Relaxed structures: Ti12FeCo3

Biaxial strain was applied to Ti12FeCo3 in the (001) plane. Positive strain is tensile. Indices refer to the conventional cell of the ordered crystal (C2/m). The atoms and the rest of the lattice relaxed, so that the only stress is the imposed one.

Ti12FeCo3 (C2/m), -1% biaxial strain in the (001) plane, relaxed in r2SCAN (VASP):
{"group": "C2/m", "cell": {"a": 10.071, "b": 8.746, "c": 5.4, "beta": 99.56}, "sites": [["Co", "2d", 0, 0.5, 0.5], ["Co", "4i", 0.2475, 0, 0.753], ["Fe", "2a", 0, 0, 0], ["Ti", "2b", 0, 0.5, 0], ["Ti", "2c", 0, 0, 0.5], ["Ti", "4i", 0.2462, 0, 0.2462], ["Ti", "8j", 0.1229, 0.226, 0.8775], ["Ti", "8j", 0.1252, 0.2764, 0.3768]]}

Ti12FeCo3 (C2/m), -1% biaxial strain in the (001) plane, relaxed in PBEsol (VASP):
{"group": "C2/m", "cell": {"a": 9.959, "b": 8.635, "c": 5.34, "beta": 99.43}, "sites": [["Co", "2d", 0, 0.5, 0.5], ["Co", "4i", 0.2484, 0, 0.7517], ["Fe", "2a", 0, 0, 0], ["Ti", "2b", 0, 0.5, 0], ["Ti", "2c", 0, 0, 0.5], ["Ti", "4i", 0.2468, 0, 0.247], ["Ti", "8j", 0.1232, 0.2285, 0.8775], ["Ti", "8j", 0.1249, 0.2725, 0.3766]]}

Ti12FeCo3 (C2/m), -2% biaxial strain in the (001) plane, relaxed in r2SCAN (VASP):
{"group": "C2/m", "cell": {"a": 9.969, "b": 8.658, "c": 5.454, "beta": 99.72}, "sites": [["Co", "2d", 0, 0.5, 0.5], ["Co", "4i", 0.2477, 0, 0.7532], ["Fe", "2a", 0, 0, 0], ["Ti", "2b", 0, 0.5, 0], ["Ti", "2c", 0, 0, 0.5], ["Ti", "4i", 0.2463, 0, 0.2461], ["Ti", "8j", 0.123, 0.2263, 0.8771], ["Ti", "8j", 0.1254, 0.2762, 0.3763]]}

Ti12FeCo3 (C2/m), -2% biaxial strain in the (001) plane, relaxed in PBEsol (VASP):
{"group": "C2/m", "cell": {"a": 9.858, "b": 8.548, "c": 5.397, "beta": 99.54}, "sites": [["Co", "2d", 0, 0.5, 0.5], ["Co", "4i", 0.2485, 0, 0.752], ["Fe", "2a", 0, 0, 0], ["Ti", "2b", 0, 0.5, 0], ["Ti", "2c", 0, 0, 0.5], ["Ti", "4i", 0.2468, 0, 0.247], ["Ti", "8j", 0.1234, 0.2285, 0.8771], ["Ti", "8j", 0.125, 0.2726, 0.3761]]}

Ti12FeCo3 (C2/m), -3% biaxial strain in the (001) plane, relaxed in r2SCAN (VASP):
{"group": "C2/m", "cell": {"a": 9.868, "b": 8.569, "c": 5.512, "beta": 99.91}, "sites": [["Co", "2d", 0, 0.5, 0.5], ["Co", "4i", 0.2478, 0, 0.7536], ["Fe", "2a", 0, 0, 0], ["Ti", "2b", 0, 0.5, 0], ["Ti", "2c", 0, 0, 0.5], ["Ti", "4i", 0.2463, 0, 0.2463], ["Ti", "8j", 0.1232, 0.2264, 0.8769], ["Ti", "8j", 0.1255, 0.2761, 0.376]]}

Ti12FeCo3 (C2/m), -3% biaxial strain in the (001) plane, relaxed in PBEsol (VASP):
{"group": "C2/m", "cell": {"a": 9.758, "b": 8.46, "c": 5.458, "beta": 99.69}, "sites": [["Co", "2d", 0, 0.5, 0.5], ["Co", "4i", 0.2485, 0, 0.7523], ["Fe", "2a", 0, 0, 0], ["Ti", "2b", 0, 0.5, 0], ["Ti", "2c", 0, 0, 0.5], ["Ti", "4i", 0.2469, 0, 0.2472], ["Ti", "8j", 0.1235, 0.2285, 0.8768], ["Ti", "8j", 0.1252, 0.2727, 0.3758]]}

Ti12FeCo3 (C2/m), -3% biaxial strain in the (001) plane, other dimensions held, relaxed in r2SCAN (VASP):
{"group": "C2/m", "cell": {"a": 9.867, "b": 8.569, "c": 5.343, "beta": 99.12}, "sites": [["Co", "2d", 0, 0.5, 0.5], ["Co", "4i", 0.2488, 0, 0.7516], ["Fe", "2a", 0, 0, 0], ["Ti", "2b", 0, 0.5, 0], ["Ti", "2c", 0, 0, 0.5], ["Ti", "4i", 0.2471, 0, 0.2468], ["Ti", "8j", 0.1232, 0.2279, 0.8773], ["Ti", "8j", 0.125, 0.2733, 0.3766]]}

Ti12FeCo3 (C2/m), -3% biaxial strain in the (001) plane, other dimensions held, relaxed in PBEsol (VASP):
{"group": "C2/m", "cell": {"a": 9.758, "b": 8.46, "c": 5.281, "beta": 99.13}, "sites": [["Co", "2d", 0, 0.5, 0.5], ["Co", "4i", 0.2492, 0, 0.7509], ["Fe", "2a", 0, 0, 0], ["Ti", "2b", 0, 0.5, 0], ["Ti", "2c", 0, 0, 0.5], ["Ti", "4i", 0.2474, 0, 0.2474], ["Ti", "8j", 0.1235, 0.2303, 0.8772], ["Ti", "8j", 0.1248, 0.2701, 0.3764]]}
